Computed properties of Y3Lu2AlO9 (P31m)

Y3Lu2AlO9 was modelled from YScO3 (P3m1; itself made from Y2O3 by substitution) by replacing Sc by Lu, then replacing 33.3% of the Lu by Al in an ordered pattern.

VASP relaxed the cell in r2SCAN, with PBE PAW potentials (O, Al, Y_sv, Lu), a 520 eV cutoff, Gaussian smearing of 0.02 eV. That geometry also served for the hybrid PBE0@PBE (GPAW). A copy was also relaxed with PBE (GPAW) and the machine-learned potential MACE-MPA-0.

Computing times, on virtual CPUs of a shared server
Method | k-points | One run
r2SCAN (VASP) | 4×5×5 | not given
r2SCAN (GPAW) | 4×5×5 | 27 min on 8 CPUs
PBE (GPAW) | 4×5×5 | 3.6 min on 8 CPUs
SCAN (GPAW) | 4×5×5 | 27 min on 8 CPUs
PBE0@PBE (GPAW) | 2×3×3 | 6.4 min on 4 CPUs
MACE-MPA-0 | n/a | under 1 s on 1 CPU
One run is the wall time to compute the 15-atom cell from scratch, at fixed geometry with those k-points, plus any analysis of its bands, orbitals and charges, which differs between methods.

The crystal is trigonal, P31m (No. 157), with a = 6.123 Å, c = 5.989 Å. Its sites are O 1a (0, 0, 0.339), 2b (1/3, 2/3, 0.383), 3c (0, 0.7127, 0.672), 3c (0, 0.3759, 0.010); Al 1a (0, 0, 0.641); Lu 2b (1/3, 2/3, 0.756); Y 3c (0, 0.6615, 0.232). Y has 7 O at 2.17 to 2.66 Å; Lu has 7 O at 2.23 to 2.45 Å; Al has 4 O at 1.77 to 1.81 Å.

At 0 K, MACE-MPA-0 finds a vibration that is very soft or unstable.

Property | r2SCAN | PBE0@PBE | PBE | MACE-MPA-0
Band gap (eV) | 4.98 | 6.85 | 4.30 | n/a
Formation energy (eV/atom) | −3.746 | n/a | −3.372 | −3.578
Volume per atom (Å³) | 12.97 | n/a | 13.21 | 13.15
Harmonic-mean electron mass (m_e) | n/a | n/a | 0.442 | n/a
Harmonic-mean hole mass (m_e) | 1.16 | n/a | 1.11 | n/a

In r2SCAN the gap is indirect; the valence edge is mainly O p; the conduction edge is mainly Y d and Lu d.